Relaxed structures from a DFT study of As on Ta's site in LiTaO3 (R3c)

They can include metastable forms and reference structures, such as a clean host or a free molecule. Learned potentials proposed many of the starting structures, and made any amorphous part.

A periodic cell (AsLi16O48Ta15), relaxed in r2SCAN:
80
Lattice="5.1374 -8.8982 0 -5.1374 -8.8982 0 -5.1374 -2.9661 -9.201" pbc="T T T"
Li -5.127 -11.85 -9.17
Li -7.693 -7.427 -9.17
Li -2.579 -7.42 -9.172
Li -0.001 -11.858 -9.117
Ta -5.139 -14.83 -8.477
Ta -7.73 -10.401 -8.464
Ta -2.541 -10.393 -8.465
Ta -5.139 -5.9 -8.465
O -4.144 -16.156 -7.508
O -6.783 -15.022 -7.51
O -1.65 -15.043 -7.532
O -4.477 -13.302 -7.514
O -6.693 -11.704 -7.527
O -4.192 -10.598 -7.514
O -7.077 -8.86 -7.519
O -1.923 -8.839 -7.539
O -4.134 -7.234 -7.515
O -4.226 -19.583 -7.429
O -1.469 -11.666 -7.435
O -4.563 -4.347 -7.433
Li -2.503 -13.334 -6.851
Li -5.136 -8.898 -6.876
Li -2.613 -4.416 -6.85
Li -0.01 -8.95 -6.845
Ta -2.565 -16.318 -6.187
Ta -5.136 -11.866 -6.186
As 0.003 -11.865 -6.209
Ta -2.572 -7.42 -6.186
O -0.959 -13.093 -5.286
O -0.581 -10.423 -5.281
O -3.599 -3.181 -5.276
O -3.557 -17.634 -5.21
O -3.18 -14.763 -5.237
O -6.166 -13.173 -5.231
O -3.503 -12.056 -5.2
O -5.781 -10.328 -5.233
O -3.568 -8.744 -5.228
O -0.92 -7.658 -5.232
O -6.054 -7.616 -5.225
O -3.211 -5.895 -5.215
Li -0.008 -14.787 -4.615
Li -2.531 -10.387 -4.601
Li 2.539 -10.407 -4.611
Li 0.005 -5.933 -4.564
Ta -2.533 -13.319 -3.913
Ta -5.139 -8.898 -3.882
Ta 0.006 -8.94 -3.911
Ta -2.606 -4.434 -3.911
O -1.535 -14.659 -2.957
O -1.653 -9.131 -2.958
O -1.937 -2.898 -2.962
O -1.645 -17.994 -2.914
O -4.172 -13.571 -2.919
O 0.927 -13.552 -2.9
O -1.919 -11.816 -2.903
O -4.138 -10.222 -2.914
O 1.006 -10.221 -2.901
O -4.482 -7.371 -2.917
O 0.615 -7.397 -2.923
O -1.572 -5.733 -2.922
Li 0.003 -11.865 -2.264
Li -2.553 -7.409 -2.276
Li 2.559 -7.404 -2.275
Li 0.002 -2.978 -2.28
Ta -0.006 -14.835 -1.586
Ta -2.562 -10.376 -1.586
Ta 2.574 -10.393 -1.586
Ta -0.001 -5.933 -1.587
O -1.006 -16.162 -0.621
O -0.648 -13.299 -0.622
O -3.564 -11.672 -0.579
O 1.575 -11.712 -0.619
O -0.918 -10.577 -0.616
O 1.957 -8.873 -0.581
O -3.214 -8.842 -0.62
O -1.028 -7.238 -0.613
O 1.643 -6.173 -0.612
O -3.523 -6.149 -0.575
O -0.614 -4.393 -0.612
O -0.911 -1.691 -0.616

A periodic cell (AsLi16O48Ta15, charge +2, atomic moments summing to 1.7 μB), relaxed in r2SCAN:
80
Lattice="5.1374 -8.8982 0 -5.1374 -8.8982 0 -5.1374 -2.9661 -9.201" pbc="T T T"
Li -5.121 -11.887 -9.155
Li -2.589 -16.308 -9.147
Li -2.548 -7.394 -9.146
Ta -5.14 -14.828 -8.477
Ta -7.713 -10.394 -8.486
Ta -2.555 -10.38 -8.483
Ta -5.143 -5.918 -8.485
O -4.267 -19.537 -7.461
O -4.116 -16.122 -7.494
O -6.771 -15.059 -7.499
O -1.629 -15.017 -7.509
O -4.518 -13.288 -7.504
O -6.725 -11.693 -7.502
O -1.486 -11.721 -7.469
O -4.189 -10.598 -7.503
O -7.083 -8.855 -7.509
O -1.913 -8.865 -7.513
O -4.13 -7.227 -7.502
O -4.512 -4.325 -7.462
Li -5.121 -17.738 -6.901
Li -2.617 -13.361 -6.91
Li -2.54 -4.492 -6.89
Li -5.136 -8.896 -6.833
As 0.001 -11.862 -6.439
Ta -2.537 -16.324 -6.187
Ta -5.144 -11.836 -6.186
Ta -2.59 -7.438 -6.183
O -0.846 -13.025 -5.281
O -0.6 -10.536 -5.291
O -3.692 -3.109 -5.286
O -3.571 -17.613 -5.201
O -3.115 -14.718 -5.241
O -6.228 -13.136 -5.231
O -3.514 -12.078 -5.192
O -5.786 -10.313 -5.223
O -3.573 -8.751 -5.216
O -0.914 -7.72 -5.233
O -6.042 -7.614 -5.215
O -3.187 -5.887 -5.207
Li -5.134 -14.833 -4.658
Li -2.575 -10.398 -4.574
Li 2.558 -10.364 -4.571
Li -5.108 -5.935 -4.562
Ta -5.141 -8.897 -3.863
Ta -2.626 -13.327 -3.847
Ta 0.047 -8.856 -3.845
Ta -2.556 -4.511 -3.843
O -1.626 -9.129 -2.956
O -1.955 -2.914 -2.961
O -1.647 -17.999 -2.905
O -1.55 -14.633 -2.949
O -4.225 -13.548 -2.885
O 0.924 -13.542 -2.915
O -1.917 -11.813 -2.917
O -4.135 -10.213 -2.897
O 0.997 -10.223 -2.911
O -4.491 -7.357 -2.913
O 0.657 -7.358 -2.886
O -1.563 -5.784 -2.883
Li -2.523 -16.307 -2.283
Li 0.001 -11.865 -2.256
Li -2.586 -7.458 -2.297
Li -0.027 -2.929 -2.296
Ta -0.004 -14.817 -1.582
Ta -2.55 -10.386 -1.586
Ta 2.56 -10.397 -1.584
Ta 0.003 -5.931 -1.519
O -1.015 -16.149 -0.631
O -0.643 -13.291 -0.615
O -3.558 -11.669 -0.569
O 1.571 -11.707 -0.61
O -0.916 -10.578 -0.61
O 1.953 -8.868 -0.579
O -3.192 -8.829 -0.634
O -1.003 -7.247 -0.574
O -3.519 -6.14 -0.57
O 1.651 -6.143 -0.579
O -0.634 -4.396 -0.579
O -0.914 -1.705 -0.629
Li -5.136 -8.896 -0.14

A periodic cell (AsLi16O48Ta15, charge -2), relaxed in r2SCAN:
80
Lattice="5.1374 -8.8982 0 -5.1374 -8.8982 0 -5.1374 -2.9661 -9.201" pbc="T T T"
Li -7.659 -7.403 -9.195
Li -2.573 -7.445 -9.197
Li 0.006 -11.852 -8.886
Ta -5.136 -14.826 -8.485
Ta -7.713 -10.353 -8.489
Ta -2.582 -10.401 -8.487
Ta -5.103 -5.925 -8.489
O -4.195 -19.286 -7.668
O -1.733 -11.774 -7.655
O -4.329 -4.51 -7.651
O -4.131 -16.141 -7.517
O -6.773 -15.03 -7.518
O -1.63 -15.03 -7.513
O -4.487 -13.295 -7.525
O -6.708 -11.687 -7.507
O -4.259 -10.564 -7.546
O -1.919 -8.852 -7.52
O -7.016 -8.81 -7.545
O -4.12 -7.301 -7.539
Li -5.133 -8.892 -6.906
Li -2.495 -13.341 -6.843
Li -0.025 -8.947 -6.845
Li -2.594 -4.385 -6.836
Ta -2.561 -16.306 -6.201
Ta -5.136 -11.864 -6.202
Ta -2.566 -7.416 -6.201
As 0.004 -11.862 -5.989
O -3.558 -17.637 -5.229
O -3.198 -14.776 -5.236
O -6.135 -13.175 -5.235
O -3.487 -12.053 -5.225
O -5.773 -10.326 -5.221
O -3.562 -8.736 -5.216
O -6.053 -7.615 -5.215
O -0.921 -7.627 -5.231
O -3.211 -5.883 -5.231
O -0.979 -13.213 -5.139
O -0.672 -10.341 -5.126
O -3.466 -3.134 -5.136
Li 0.007 -14.813 -4.573
Li -2.556 -10.385 -4.574
Li 2.567 -10.378 -4.576
Li 0 -5.925 -4.535
Ta -2.537 -13.331 -3.889
Ta -5.135 -8.894 -3.893
Ta 0 -8.924 -3.891
Ta -2.593 -4.425 -3.888
O -4.22 -13.554 -2.97
O 0.655 -7.358 -2.965
O -1.545 -5.769 -2.975
O -1.64 -17.999 -2.931
O -1.568 -14.666 -2.896
O 0.915 -13.545 -2.919
O -1.911 -11.802 -2.919
O -4.126 -10.212 -2.929
O 1.015 -10.225 -2.915
O -1.639 -9.087 -2.891
O -4.487 -7.358 -2.937
O -1.906 -2.919 -2.898
Li 0.005 -11.858 -2.273
Li -2.532 -7.374 -2.255
Li 2.535 -7.396 -2.251
Li 0.016 -2.997 -2.259
Ta 0.007 -14.852 -1.573
Ta -2.581 -10.366 -1.575
Ta 2.59 -10.369 -1.575
Ta 0.005 -5.929 -1.622
O -3.56 -11.751 -0.694
O 1.885 -8.822 -0.699
O -0.993 -7.255 -0.684
O -3.437 -6.099 -0.701
O 1.658 -6.124 -0.682
O -0.645 -4.402 -0.676
O -0.992 -16.153 -0.622
O -0.627 -13.3 -0.618
O 1.574 -11.69 -0.614
O -0.925 -10.587 -0.613
O -3.21 -8.848 -0.62
O -0.916 -1.68 -0.618
Li -0.012 -8.866 -0.002

A periodic cell (AsLi16O48Ta15, charge -1, atomic moments summing to 0.9 μB), relaxed in r2SCAN:
80
Lattice="5.1374 -8.8982 0 -5.1374 -8.8982 0 -5.1374 -2.9661 -9.201" pbc="T T T"
Li -5.139 -11.84 -9.195
Li -7.674 -7.409 -9.187
Li -2.572 -7.431 -9.191
Li 0.006 -11.855 -8.961
Ta -5.136 -14.827 -8.483
Ta -7.728 -10.378 -8.471
Ta -2.555 -10.401 -8.472
Ta -5.117 -5.903 -8.474
O -4.198 -19.417 -7.554
O -4.441 -4.439 -7.55
O -4.137 -16.146 -7.515
O -6.775 -15.022 -7.519
O -1.64 -15.035 -7.525
O -4.48 -13.297 -7.525
O -6.697 -11.695 -7.518
O -1.617 -11.712 -7.546
O -4.229 -10.576 -7.534
O -7.041 -8.829 -7.536
O -1.921 -8.84 -7.531
O -4.125 -7.268 -7.529
Li -2.5 -13.331 -6.853
Li -5.133 -8.893 -6.897
Li -0.013 -8.945 -6.858
Li -2.604 -4.398 -6.849
Ta -2.561 -16.312 -6.202
Ta -5.133 -11.862 -6.203
Ta -2.567 -7.416 -6.203
As 0.003 -11.862 -6.039
O -3.557 -17.634 -5.227
O -3.18 -14.766 -5.24
O -6.153 -13.166 -5.237
O -0.954 -13.145 -5.21
O -3.488 -12.055 -5.222
O -0.624 -10.39 -5.205
O -5.773 -10.325 -5.229
O -3.562 -8.735 -5.223
O -6.051 -7.614 -5.223
O -0.921 -7.645 -5.235
O -3.207 -5.882 -5.231
O -3.541 -3.148 -5.206
Li 0.005 -14.802 -4.601
Li -2.541 -10.386 -4.599
Li 2.559 -10.39 -4.602
Li 0.005 -5.925 -4.552
Ta -2.55 -13.326 -3.899
Ta -5.136 -8.895 -3.887
Ta 0.014 -8.916 -3.901
Ta -2.591 -4.442 -3.898
O -4.202 -13.557 -2.956
O 0.641 -7.37 -2.953
O -1.557 -5.754 -2.955
O -1.64 -17.993 -2.927
O -1.551 -14.655 -2.933
O 0.924 -13.545 -2.918
O -1.915 -11.808 -2.92
O -4.132 -10.214 -2.923
O 1.009 -10.218 -2.913
O -1.639 -9.111 -2.935
O -4.484 -7.361 -2.931
O -1.927 -2.906 -2.939
Li 0.005 -11.859 -2.271
Li -2.541 -7.398 -2.262
Li 2.553 -7.398 -2.26
Li 0.006 -2.981 -2.267
Ta 0.004 -14.845 -1.581
Ta -2.575 -10.37 -1.583
Ta 2.585 -10.374 -1.584
Ta 0.005 -5.928 -1.595
O -1.005 -7.247 -0.659
O 1.655 -6.141 -0.657
O -0.631 -4.393 -0.655
O -0.992 -16.151 -0.621
O -0.63 -13.296 -0.625
O -3.56 -11.712 -0.643
O 1.576 -11.695 -0.62
O -0.92 -10.581 -0.62
O -3.205 -8.845 -0.624
O 1.922 -8.84 -0.648
O -3.474 -6.122 -0.645
O -0.916 -1.683 -0.62

A periodic cell (AsLi16O48Ta15, charge +1, atomic moments summing to 0.9 μB), relaxed in r2SCAN:
80
Lattice="5.1374 -8.8982 0 -5.1374 -8.8982 0 -5.1374 -2.9661 -9.201" pbc="T T T"
Li -2.56 -16.314 -9.166
Li -5.119 -11.878 -9.177
Li 0.002 -11.878 -9.171
Li -2.567 -7.404 -9.16
Ta -5.14 -14.836 -8.473
Ta -7.713 -10.403 -8.479
Ta -2.545 -10.376 -8.481
Ta -5.136 -5.898 -8.468
O -4.137 -16.149 -7.499
O -6.781 -15.03 -7.508
O -1.644 -15.046 -7.533
O -4.49 -13.302 -7.508
O -6.695 -11.704 -7.522
O -4.182 -10.597 -7.507
O -7.074 -8.865 -7.513
O -1.924 -8.839 -7.533
O -4.132 -7.224 -7.509
O -4.224 -19.574 -7.426
O -1.475 -11.681 -7.444
O -4.572 -4.322 -7.432
Li -2.547 -13.355 -6.888
Li -5.128 -8.889 -6.855
Li -2.604 -4.445 -6.866
Li -0.012 -8.92 -6.847
As -0.034 -11.816 -6.295
Ta -2.554 -16.327 -6.19
Ta -5.138 -11.854 -6.196
Ta -2.571 -7.418 -6.183
O -0.911 -13.059 -5.288
O -0.584 -10.415 -5.311
O -3.672 -3.162 -5.274
O -3.554 -17.624 -5.204
O -3.138 -14.74 -5.243
O -6.209 -13.148 -5.236
O -3.506 -12.071 -5.196
O -5.782 -10.327 -5.23
O -3.568 -8.742 -5.224
O -0.921 -7.655 -5.227
O -6.048 -7.62 -5.222
O -3.206 -5.885 -5.211
Li -2.536 -10.388 -4.611
Li 2.546 -10.393 -4.592
Li -5.135 -5.912 -4.626
Li 0.012 -5.941 -4.588
Ta -2.581 -13.325 -3.875
Ta -5.138 -8.901 -3.873
Ta 0.011 -8.931 -3.909
Ta -2.57 -4.496 -3.863
O -1.539 -14.649 -2.954
O -1.646 -9.138 -2.958
O -1.951 -2.912 -2.964
O -1.64 -17.999 -2.909
O -4.196 -13.566 -2.91
O 0.928 -13.544 -2.905
O -1.913 -11.819 -2.907
O -4.137 -10.223 -2.907
O 1.003 -10.219 -2.903
O -4.483 -7.367 -2.913
O 0.616 -7.391 -2.919
O -1.565 -5.767 -2.9
Li 0.006 -11.861 -2.251
Li -2.565 -7.443 -2.288
Li 2.57 -7.417 -2.296
Li -0.014 -2.961 -2.278
Ta -0.003 -14.835 -1.583
Ta -2.561 -10.382 -1.586
Ta 2.568 -10.39 -1.586
Ta 0.012 -5.944 -1.561
O -0.997 -16.16 -0.615
O -0.642 -13.302 -0.618
O -3.562 -11.669 -0.575
O 1.572 -11.707 -0.616
O -0.919 -10.585 -0.615
O 1.959 -8.869 -0.58
O -3.206 -8.842 -0.62
O -1.015 -7.25 -0.596
O 1.658 -6.162 -0.606
O -3.514 -6.149 -0.572
O -0.609 -4.403 -0.602
O -0.916 -1.701 -0.621

A periodic cell (AsLi38O114Ta37), relaxed in r2SCAN:
190
Lattice="7.706 10.3812 4.6005 12.8434 -1.483 -4.6005 -5.1374 11.8642 -4.6005" pbc="T T T"
Li 7.704 10.385 -9.104
O 8.276 9.006 -7.43
O 6.233 10.579 -7.431
O 8.613 11.562 -7.429
Li 5.192 8.915 -6.847
Li 10.23 8.928 -6.847
Li 7.7 13.298 -6.845
Ta 10.279 5.927 -6.178
Ta 2.564 10.38 -6.177
As 7.707 10.382 -6.2
Ta 10.279 14.836 -6.178
O 6.747 9.155 -5.285
O 9.248 10.166 -5.283
O 7.123 11.826 -5.285
O 12.199 3.019 -5.226
O 9.275 4.606 -5.224
O 6.788 5.725 -5.229
O 11.927 5.73 -5.225
O 4.532 7.48 -5.237
O 9.627 7.454 -5.22
O 1.568 9.055 -5.224
O 11.811 9.083 -5.235
O -0.916 10.176 -5.225
O 4.209 10.187 -5.216
O 1.921 11.915 -5.227
O 12.201 11.916 -5.229
O 4.133 13.507 -5.228
O 9.285 13.509 -5.218
O 6.781 14.585 -5.237
O 11.927 14.628 -5.225
O 9.628 16.364 -5.226
O 11.84 17.954 -5.223
Li 10.273 2.96 -4.566
Li 2.59 7.417 -4.575
Li 12.833 7.432 -4.574
Li 7.7 7.452 -4.624
Li 10.246 11.842 -4.621
Li -0.003 11.869 -4.566
Li 5.171 11.853 -4.617
Li 7.698 16.295 -4.575
Li 12.852 16.315 -4.566
Ta 12.846 4.448 -3.879
Ta 7.702 4.454 -3.879
Ta -0.003 8.896 -3.879
Ta 5.176 8.929 -3.912
Ta 10.23 8.917 -3.911
Ta 2.574 13.348 -3.879
Ta 7.712 13.3 -3.912
Ta 12.841 13.342 -3.879
Ta 10.274 17.8 -3.879
Ta 10.305 -0.013 -3.848
Ta -2.596 13.327 -3.848
Ta 15.409 17.832 -3.848
O 6.168 7.587 -2.96
O 10.897 10.45 -2.962
O 6.053 13.113 -2.961
O 8.648 -0.217 -2.91
O 5.773 1.528 -2.916
O 10.923 1.54 -2.931
O 3.566 3.126 -2.915
O 8.708 3.126 -2.925
O 13.841 3.124 -2.917
O 6.057 4.239 -2.922
O 11.197 4.248 -2.921
O 3.216 5.98 -2.93
O 8.354 5.978 -2.92
O 13.479 5.987 -2.926
O 1.012 7.581 -2.924
O 11.259 7.613 -2.933
O -1.648 8.699 -2.918
O 3.531 8.691 -2.935
O 8.619 8.7 -2.912
O 13.764 8.696 -2.929
O 0.648 10.427 -2.922
O 5.794 10.433 -2.913
O 16.061 10.426 -2.917
O -1.56 12.018 -2.928
O 3.569 12.024 -2.919
O 8.707 12.015 -2.912
O 13.851 12.027 -2.92
O 0.92 13.143 -2.926
O 11.197 13.146 -2.92
O 16.341 13.137 -2.915
O 8.328 14.845 -2.936
O -1.944 14.867 -2.911
O 3.209 14.883 -2.922
O 13.489 14.88 -2.927
O 1.004 16.484 -2.914
O 6.138 16.473 -2.928
O 11.274 16.473 -2.919
O 16.414 16.498 -2.909
O 3.491 17.597 -2.916
O 8.626 17.581 -2.925
O 13.756 17.59 -2.93
O 10.926 19.326 -2.918
Li 7.705 1.479 -2.268
Li 0.005 5.935 -2.267
Li 5.145 5.941 -2.282
Li 10.277 5.946 -2.275
Li 15.406 5.935 -2.267
Li 2.579 10.372 -2.276
Li 7.706 10.381 -2.268
Li 12.832 10.384 -2.281
Li -0.003 14.832 -2.268
Li 5.141 14.819 -2.281
Li 10.261 14.826 -2.276
Li 15.415 14.832 -2.268
Li 7.705 19.273 -2.266
Ta -0.007 2.963 -1.576
Ta 5.13 2.961 -1.57
Ta 10.27 2.971 -1.585
Ta 2.58 7.42 -1.59
Ta 7.704 7.416 -1.588
Ta 12.834 7.421 -1.59
Ta 17.988 7.409 -1.575
Ta 0.008 11.865 -1.585
Ta 5.141 11.866 -1.587
Ta 10.276 11.861 -1.587
Ta 15.421 11.86 -1.571
Ta 2.569 16.323 -1.57
Ta 7.706 16.302 -1.589
Ta 12.842 16.306 -1.585
Ta 5.14 20.771 -1.576
O 1.916 0.052 -0.611
O 4.115 1.654 -0.599
O 1.617 2.744 -0.58
O 6.779 2.76 -0.618
O 4.492 4.498 -0.617
O 9.632 4.497 -0.619
O 1.574 6.1 -0.621
O 6.698 6.094 -0.629
O 11.836 6.099 -0.627
O 4.225 7.214 -0.626
O 9.351 7.208 -0.624
O 14.482 7.213 -0.622
O 1.934 8.949 -0.629
O 7.062 8.945 -0.619
O 17.368 8.929 -0.58
O 12.193 8.952 -0.627
O 4.137 10.547 -0.623
O 9.276 10.542 -0.618
O 14.412 10.541 -0.615
O 19.55 10.532 -0.609
O 17.062 11.636 -0.6
O 1.648 11.659 -0.619
O 6.785 11.661 -0.619
O 11.927 11.653 -0.631
O 4.498 13.402 -0.631
O 9.635 13.394 -0.625
O 14.773 13.391 -0.62
O 1.57 14.997 -0.617
O 6.705 14.982 -0.624
O 11.843 14.992 -0.617
O 4.218 16.11 -0.617
O 9.352 16.1 -0.628
O 7.065 17.836 -0.623
O 1.945 17.859 -0.6
O 4.137 19.475 -0.579
O 1.657 20.563 -0.61
Li 2.566 4.441 0.038
Li 7.703 4.45 0.037
Li 5.14 8.902 0.034
Li 10.272 8.897 0.034
Li 15.422 8.899 0.038
Li 2.573 13.35 0.037
Li 7.71 13.344 0.034
Li 12.845 13.343 0.036
Li 5.133 17.803 0.038
Ta 5.138 5.936 0.718
Ta 10.272 5.935 0.718
Ta 2.572 10.381 0.718
Ta 7.706 10.381 0.719
Ta 12.84 10.381 0.718
Ta 5.139 14.828 0.718
Ta 10.272 14.828 0.718
O 3.489 5.726 1.674
O 5.787 7.463 1.683
O 10.912 7.463 1.686
O 3.574 9.066 1.689
O 8.709 9.06 1.684
O 13.848 9.059 1.675
O 6.059 10.176 1.683
O 11.194 10.181 1.685
O 8.351 11.913 1.682
O 6.137 13.505 1.686
O 8.631 14.619 1.687
O 5.782 16.364 1.673
Li 7.71 7.418 2.352
Li 5.138 11.859 2.352
Li 10.269 11.866 2.352

A periodic cell (AsLi38O114Ta37, charge +2, atomic moments summing to 1.7 μB), relaxed in r2SCAN:
190
Lattice="7.706 10.3812 4.6005 12.8434 -1.483 -4.6005 -5.1374 11.8642 -4.6005" pbc="T T T"
O 8.333 9.018 -7.491
O 6.212 10.517 -7.493
O 8.571 11.606 -7.487
Li 5.09 8.886 -6.922
Li 10.298 8.853 -6.911
Li 7.724 13.396 -6.92
As 7.704 10.379 -6.469
Ta 10.28 5.924 -6.188
Ta 2.563 10.379 -6.187
Ta 10.278 14.834 -6.187
O 4.596 7.521 -5.261
O 11.746 9.113 -5.257
O 6.874 9.205 -5.308
O 9.15 10.248 -5.312
O 7.091 11.699 -5.313
O 6.786 14.509 -5.26
O 12.194 3.02 -5.227
O 9.277 4.609 -5.224
O 6.809 5.724 -5.228
O 11.923 5.736 -5.221
O 9.63 7.479 -5.242
O 1.577 9.053 -5.219
O -0.911 10.178 -5.226
O 4.231 10.171 -5.239
O 1.924 11.908 -5.226
O 12.19 11.931 -5.228
O 4.123 13.488 -5.227
O 9.26 13.495 -5.24
O 11.92 14.626 -5.225
O 9.623 16.354 -5.221
O 11.84 17.946 -5.225
Li 10.276 2.965 -4.578
Li 2.593 7.407 -4.59
Li 7.735 7.412 -4.573
Li 12.841 7.435 -4.589
Li 5.126 11.841 -4.578
Li 0.003 11.863 -4.579
Li 10.26 11.882 -4.575
Li 7.69 16.296 -4.589
Li 12.845 16.31 -4.579
Ta 10.275 0.014 -3.907
Ta 7.71 4.448 -3.885
Ta 12.829 4.453 -3.878
Ta 10.278 8.841 -3.864
Ta 0.01 8.907 -3.877
Ta 5.092 8.925 -3.866
Ta -2.557 13.336 -3.905
Ta 2.566 13.342 -3.885
Ta 12.841 13.349 -3.885
Ta 7.752 13.376 -3.864
Ta 10.278 17.78 -3.877
Ta 15.398 17.789 -3.906
O 6.166 7.604 -2.979
O 10.883 10.435 -2.981
O 6.071 13.107 -2.979
O 8.656 -0.223 -2.92
O 5.769 1.529 -2.925
O 10.94 1.51 -2.927
O 3.567 3.129 -2.921
O 8.716 3.108 -2.929
O 13.848 3.137 -2.927
O 6.062 4.238 -2.923
O 11.195 4.228 -2.912
O 3.216 5.998 -2.942
O 8.356 5.975 -2.929
O 13.48 5.982 -2.923
O 1.009 7.582 -2.921
O 11.259 7.566 -2.922
O -1.639 8.685 -2.928
O 3.496 8.71 -2.925
O 8.616 8.703 -2.939
O 13.748 8.684 -2.941
O 0.634 10.438 -2.913
O 5.798 10.435 -2.939
O 16.056 10.423 -2.924
O -1.595 12.016 -2.923
O 3.564 12.022 -2.925
O 8.705 12.006 -2.939
O 13.848 12.028 -2.922
O 0.902 13.143 -2.931
O 11.197 13.148 -2.927
O 16.341 13.131 -2.925
O -1.954 14.86 -2.92
O 3.209 14.877 -2.925
O 8.367 14.865 -2.925
O 13.5 14.892 -2.931
O 1.008 16.484 -2.924
O 6.155 16.462 -2.94
O 11.29 16.479 -2.91
O 16.415 16.506 -2.919
O 3.495 17.591 -2.924
O 8.63 17.581 -2.922
O 13.772 17.615 -2.928
O 10.91 19.323 -2.928
Li 7.695 1.468 -2.275
Li -0.004 5.935 -2.272
Li 5.142 5.946 -2.291
Li 10.271 5.911 -2.253
Li 15.41 5.924 -2.272
Li 2.556 10.391 -2.254
Li 7.706 10.378 -2.27
Li 12.828 10.376 -2.291
Li -0.007 14.843 -2.275
Li 5.147 14.817 -2.291
Li 10.292 14.835 -2.253
Li 15.429 14.827 -2.275
Li 7.712 19.279 -2.272
Ta 10.25 2.948 -1.592
Ta -0.011 2.974 -1.593
Ta 5.139 2.973 -1.589
Ta 2.554 7.393 -1.569
Ta 7.701 7.416 -1.589
Ta 12.871 7.409 -1.568
Ta 17.978 7.398 -1.593
Ta -0.002 11.892 -1.592
Ta 5.144 11.867 -1.589
Ta 10.277 11.855 -1.59
Ta 15.404 11.859 -1.59
Ta 2.577 16.305 -1.59
Ta 7.697 16.337 -1.568
Ta 12.872 16.299 -1.592
Ta 5.152 20.766 -1.593
O 1.923 0.056 -0.64
O 4.115 1.65 -0.604
O 1.615 2.747 -0.593
O 6.778 2.755 -0.625
O 4.487 4.494 -0.625
O 9.649 4.473 -0.616
O 1.565 6.084 -0.62
O 6.692 6.094 -0.645
O 11.842 6.094 -0.629
O 4.216 7.211 -0.634
O 9.349 7.196 -0.632
O 14.501 7.21 -0.621
O 1.929 8.945 -0.632
O 7.063 8.946 -0.632
O 12.199 8.943 -0.634
O 17.364 8.923 -0.596
O 9.274 10.54 -0.63
O 14.417 10.536 -0.623
O 19.541 10.534 -0.639
O 4.129 10.552 -0.63
O 11.927 11.644 -0.647
O 17.064 11.636 -0.607
O 1.62 11.654 -0.615
O 6.786 11.658 -0.631
O 4.504 13.405 -0.647
O 9.645 13.395 -0.632
O 14.776 13.391 -0.626
O 1.567 14.998 -0.623
O 6.708 14.99 -0.631
O 11.854 15.017 -0.614
O 4.219 16.114 -0.625
O 9.353 16.105 -0.63
O 1.942 17.857 -0.608
O 7.057 17.851 -0.622
O 4.142 19.472 -0.594
O 1.657 20.553 -0.64
Li 2.559 4.439 0.036
Li 7.705 4.45 0.026
Li 5.137 8.902 0.023
Li 10.272 8.892 0.024
Li 15.425 8.892 0.036
Li 2.574 13.346 0.026
Li 7.713 13.345 0.024
Li 12.843 13.342 0.026
Li 5.136 17.808 0.036
Ta 5.134 5.929 0.709
Ta 10.279 5.932 0.718
Ta 2.567 10.376 0.718
Ta 7.706 10.38 0.715
Ta 12.845 10.378 0.709
Ta 5.137 14.832 0.709
Ta 10.272 14.832 0.718
O 3.489 5.716 1.675
O 5.78 7.46 1.669
O 10.921 7.458 1.68
O 3.567 9.058 1.681
O 8.715 9.061 1.675
O 13.854 9.061 1.676
O 6.059 10.168 1.673
O 11.199 10.174 1.67
O 8.346 11.915 1.673
O 6.139 13.51 1.672
O 8.63 14.627 1.68
O 5.776 16.366 1.674
Li 7.71 7.42 2.316
Li 5.141 11.855 2.316
Li 10.266 11.863 2.317
Li 7.703 10.38 4.454
